Orthorhombic Ti3Mn3InBi from first principles

This crystal was modelled from Ti3Mn3InAs (Amm2; itself made from Mn3Sn by substitution) by replacing As by Bi.

PBEsol: plane-wave DFT (VASP), gave the structure
PET-OMat-S: machine-learned potential, relaxed for itself
LDA: plane-wave DFT (GPAW), at the PBEsol geometry

Computing times, on virtual CPUs of a shared Intel Xeon server
Method | k-points | One run
PBEsol (VASP) | 9×8×8 | not given
LDA (GPAW) | 9×8×8 | 5 min on 8 CPUs
r2SCAN (VASP) | 9×8×8 | not given
PET-OMat-S | n/a | under 1 s on 1 CPU
One run is the wall time to compute the 8-atom cell from scratch, at fixed geometry with those k-points, plus any analysis of its bands, orbitals and charges, which differs between methods.

The formation energy's elemental references include antiferromagnetic fcc Mn. The density of states is a broadened average over interpolated bands, and can be 20% or more from the value at the Fermi level itself. The spins were started parallel, and another order may lie lower.

The crystal is orthorhombic (Amm2). Its primitive cell in POSCAR format:
Ti3Mn3InBi
1.0
4.4709 0 0
0 3.1287 4.5701
0 -3.1287 4.5701
Ti Mn Bi In
3 3 1 1
Direct
0 0.1262 0.1262
0.5 0.8515 0.3278
0.5 0.3278 0.8515
0 0.127 0.6811
0 0.6811 0.127
0.5 0.8826 0.8826
0.5 0.3458 0.3458
0 0.658 0.658

Formation energy (eV/atom): PET-OMat-S gives 0.061
Spin moment per atom (μB): LDA gives 0.45
Volume per atom (Å³): PET-OMat-S gives 17.24
Bulk modulus (GPa): PET-OMat-S gives 73
Density of states at E_F (states/eV per atom): LDA gives 0.93

At 0 K, PET-OMat-S finds no imaginary vibration in a supercell of 64 atoms. In PBEsol it is unstable against its elements.